Relaxed structures: Mg2NbPd3

Biaxial strain was applied to Mg2NbPd3 in the (100) plane. Positive strain is tensile. The atoms and the rest of the lattice relaxed, so that the only stress is the imposed one.

Mg2NbPd3 (P4/mmm), relaxed in optB86b-vdW (VASP):
{"group": "P4/mmm", "cell": {"a": 2.942, "c": 10.942}, "sites": [["Mg", "2g", 0, 0, 0.3385], ["Nb", "1a", 0, 0, 0], ["Pd", "1d", 0.5, 0.5, 0.5], ["Pd", "2h", 0.5, 0.5, 0.1755]]}

Mg2NbPd3 (P4/mmm), relaxed in N12 (VASP):
{"group": "P4/mmm", "cell": {"a": 2.923, "c": 10.978}, "sites": [["Mg", "2g", 0, 0, 0.3381], ["Nb", "1a", 0, 0, 0], ["Pd", "1d", 0.5, 0.5, 0.5], ["Pd", "2h", 0.5, 0.5, 0.1742]]}

Mg2NbPd3 (P4/mmm), relaxed in vdW-DF (SIESTA):
{"group": "P4/mmm", "cell": {"a": 3.014, "c": 11.063}, "sites": [["Mg", "2g", 0, 0, 0.338], ["Nb", "1a", 0, 0, 0], ["Pd", "1d", 0.5, 0.5, 0.5], ["Pd", "2h", 0.5, 0.5, 0.1751]]}

Mg2NbPd3 (P4/mmm), -1% biaxial strain in the (100) plane, relaxed in r2SCAN (our DFT code):
{"group": "Pmmm", "cell": {"a": 2.914, "b": 2.965, "c": 10.791}, "sites": [["Mg", "2q", 0, 0, 0.339], ["Nb", "1a", 0, 0, 0], ["Pd", "1h", 0.5, 0.5, 0.5], ["Pd", "2t", 0.5, 0.5, 0.1768]]}

Mg2NbPd3 (P4/mmm), -1% biaxial strain in the (100) plane, relaxed in PBEsol (our DFT code):
{"group": "Pmmm", "cell": {"a": 2.889, "b": 2.94, "c": 10.826}, "sites": [["Mg", "2q", 0, 0, 0.3384], ["Nb", "1a", 0, 0, 0], ["Pd", "1h", 0.5, 0.5, 0.5], ["Pd", "2t", 0.5, 0.5, 0.1745]]}

Mg2NbPd3 (P4/mmm), -1% biaxial strain in the (100) plane, relaxed in N12 (VASP):
{"group": "Pmmm", "cell": {"a": 2.894, "b": 2.944, "c": 10.868}, "sites": [["Mg", "2q", 0, 0, 0.3387], ["Nb", "1a", 0, 0, 0], ["Pd", "1h", 0.5, 0.5, 0.5], ["Pd", "2t", 0.5, 0.5, 0.1755]]}

Mg2NbPd3 (P4/mmm), -1% biaxial strain in the (100) plane, relaxed in HSE06 (our DFT code):
{"group": "Pmmm", "cell": {"a": 2.912, "b": 2.972, "c": 10.801}, "sites": [["Mg", "2q", 0, 0, 0.3381], ["Nb", "1a", 0, 0, 0], ["Pd", "1h", 0.5, 0.5, 0.5], ["Pd", "2t", 0.5, 0.5, 0.1772]]}

Mg2NbPd3 (P4/mmm), -1% biaxial strain in the (100) plane, relaxed in vdW-DF (SIESTA):
{"group": "Pmmm", "cell": {"a": 2.984, "b": 3.041, "c": 10.95}, "sites": [["Mg", "2q", 0, 0, 0.3384], ["Nb", "1a", 0, 0, 0], ["Pd", "1h", 0.5, 0.5, 0.5], ["Pd", "2t", 0.5, 0.5, 0.1759]]}

Mg2NbPd3 (P4/mmm), +1% biaxial strain in the (100) plane, relaxed in r2SCAN (our DFT code):
{"group": "Pmmm", "cell": {"a": 2.924, "b": 2.973, "c": 11.009}, "sites": [["Mg", "2q", 0, 0, 0.3383], ["Nb", "1a", 0, 0, 0], ["Pd", "1h", 0.5, 0.5, 0.5], ["Pd", "2t", 0.5, 0.5, 0.1746]]}

Mg2NbPd3 (P4/mmm), +1% biaxial strain in the (100) plane, relaxed in PBEsol (our DFT code):
{"group": "Pmmm", "cell": {"a": 2.898, "b": 2.947, "c": 11.045}, "sites": [["Mg", "2q", 0, 0, 0.3378], ["Nb", "1a", 0, 0, 0], ["Pd", "1h", 0.5, 0.5, 0.5], ["Pd", "2t", 0.5, 0.5, 0.1724]]}

Mg2NbPd3 (P4/mmm), +1% biaxial strain in the (100) plane, relaxed in N12 (VASP):
{"group": "Pmmm", "cell": {"a": 2.904, "b": 2.953, "c": 11.087}, "sites": [["Mg", "2q", 0, 0, 0.3379], ["Nb", "1a", 0, 0, 0], ["Pd", "1h", 0.5, 0.5, 0.5], ["Pd", "2t", 0.5, 0.5, 0.1732]]}

Mg2NbPd3 (P4/mmm), +1% biaxial strain in the (100) plane, relaxed in HSE06 (our DFT code):
{"group": "Pmmm", "cell": {"a": 2.913, "b": 2.971, "c": 11.02}, "sites": [["Mg", "2q", 0, 0, 0.3376], ["Nb", "1a", 0, 0, 0], ["Pd", "1h", 0.5, 0.5, 0.5], ["Pd", "2t", 0.5, 0.5, 0.1754]]}

Mg2NbPd3 (P4/mmm), +1% biaxial strain in the (100) plane, relaxed in vdW-DF (SIESTA):
{"group": "Pmmm", "cell": {"a": 2.993, "b": 3.045, "c": 11.172}, "sites": [["Mg", "2q", 0, 0, 0.3378], ["Nb", "1a", 0, 0, 0], ["Pd", "1h", 0.5, 0.5, 0.5], ["Pd", "2t", 0.5, 0.5, 0.174]]}

Mg2NbPd3 (P4/mmm), +2% biaxial strain in the (100) plane, relaxed in r2SCAN (our DFT code):
{"group": "Pmmm", "cell": {"a": 2.905, "b": 3.003, "c": 11.118}, "sites": [["Mg", "2q", 0, 0, 0.338], ["Nb", "1a", 0, 0, 0], ["Pd", "1h", 0.5, 0.5, 0.5], ["Pd", "2t", 0.5, 0.5, 0.1734]]}

Mg2NbPd3 (P4/mmm), +2% biaxial strain in the (100) plane, relaxed in PBEsol (our DFT code):
{"group": "Pmmm", "cell": {"a": 2.879, "b": 2.977, "c": 11.154}, "sites": [["Mg", "2q", 0, 0, 0.3375], ["Nb", "1a", 0, 0, 0], ["Pd", "1h", 0.5, 0.5, 0.5], ["Pd", "2t", 0.5, 0.5, 0.1712]]}

Mg2NbPd3 (P4/mmm), +2% biaxial strain in the (100) plane, relaxed in optB86b-vdW (VASP):
{"group": "Pmmm", "cell": {"a": 2.904, "b": 3.001, "c": 11.16}, "sites": [["Mg", "2q", 0, 0, 0.3379], ["Nb", "1a", 0, 0, 0], ["Pd", "1h", 0.5, 0.5, 0.5], ["Pd", "2t", 0.5, 0.5, 0.1734]]}

Mg2NbPd3 (P4/mmm), +2% biaxial strain in the (100) plane, relaxed in N12 (VASP):
{"group": "Pmmm", "cell": {"a": 2.886, "b": 2.982, "c": 11.197}, "sites": [["Mg", "2q", 0, 0, 0.3377], ["Nb", "1a", 0, 0, 0], ["Pd", "1h", 0.5, 0.5, 0.5], ["Pd", "2t", 0.5, 0.5, 0.1721]]}

Mg2NbPd3 (P4/mmm), +2% biaxial strain in the (100) plane, relaxed in HSE06 (our DFT code):
{"group": "Pmmm", "cell": {"a": 2.894, "b": 3.0, "c": 11.129}, "sites": [["Mg", "2q", 0, 0, 0.3372], ["Nb", "1a", 0, 0, 0], ["Pd", "1h", 0.5, 0.5, 0.5], ["Pd", "2t", 0.5, 0.5, 0.174]]}

Mg2NbPd3 (P4/mmm), +2% biaxial strain in the (100) plane, relaxed in vdW-DF (SIESTA):
{"group": "Pmmm", "cell": {"a": 2.975, "b": 3.075, "c": 11.282}, "sites": [["Mg", "2q", 0, 0, 0.3376], ["Nb", "1a", 0, 0, 0], ["Pd", "1h", 0.5, 0.5, 0.5], ["Pd", "2t", 0.5, 0.5, 0.1729]]}

Mg2NbPd3 (P4/mmm), +2% biaxial strain in the (100) plane, other dimensions held, relaxed in r2SCAN (our DFT code):
{"group": "Pmmm", "cell": {"a": 2.944, "b": 3.003, "c": 11.118}, "sites": [["Mg", "2q", 0, 0, 0.3378], ["Nb", "1a", 0, 0, 0], ["Pd", "1h", 0.5, 0.5, 0.5], ["Pd", "2t", 0.5, 0.5, 0.1729]]}

Mg2NbPd3 (P4/mmm), +2% biaxial strain in the (100) plane, other dimensions held, relaxed in PBEsol (our DFT code):
{"group": "Pmmm", "cell": {"a": 2.918, "b": 2.977, "c": 11.154}, "sites": [["Mg", "2q", 0, 0, 0.3373], ["Nb", "1a", 0, 0, 0], ["Pd", "1h", 0.5, 0.5, 0.5], ["Pd", "2t", 0.5, 0.5, 0.1706]]}

Mg2NbPd3 (P4/mmm), +2% biaxial strain in the (100) plane, other dimensions held, relaxed in N12 (VASP):
{"group": "Pmmm", "cell": {"a": 2.923, "b": 2.982, "c": 11.197}, "sites": [["Mg", "2q", 0, 0, 0.3376], ["Nb", "1a", 0, 0, 0], ["Pd", "1h", 0.5, 0.5, 0.5], ["Pd", "2t", 0.5, 0.5, 0.1716]]}

Mg2NbPd3 (P4/mmm), +2% biaxial strain in the (100) plane, other dimensions held, relaxed in HSE06 (our DFT code):
{"group": "Pmmm", "cell": {"a": 2.941, "b": 3.0, "c": 11.129}, "sites": [["Mg", "2q", 0, 0, 0.3369], ["Nb", "1a", 0, 0, 0], ["Pd", "1h", 0.5, 0.5, 0.5], ["Pd", "2t", 0.5, 0.5, 0.1735]]}

Mg2NbPd3 (P4/mmm), +2% biaxial strain in the (100) plane, other dimensions held, relaxed in vdW-DF (SIESTA):
{"group": "Pmmm", "cell": {"a": 3.014, "b": 3.075, "c": 11.282}, "sites": [["Mg", "2q", 0, 0, 0.3372], ["Nb", "1a", 0, 0, 0], ["Pd", "1h", 0.5, 0.5, 0.5], ["Pd", "2t", 0.5, 0.5, 0.1723]]}
